Relaxed structures: Ag3AsO4

In Ag3AsO4, a fraction x of the As atoms was replaced by N. Every composition used one cell of 16 atoms with 2 of these sites, and the atoms and the lattice relaxed.

Ag3AsO4 (P-43n), relaxed in PBE (Quantum ESPRESSO):
{"group": "P-43n", "cell": {"a": 6.242}, "sites": [["Ag", "6d", 0, 0.5, 0.25], ["As", "2a", 0, 0, 0], ["O", "8e", 0.1617, 0.1617, 0.8383]]}
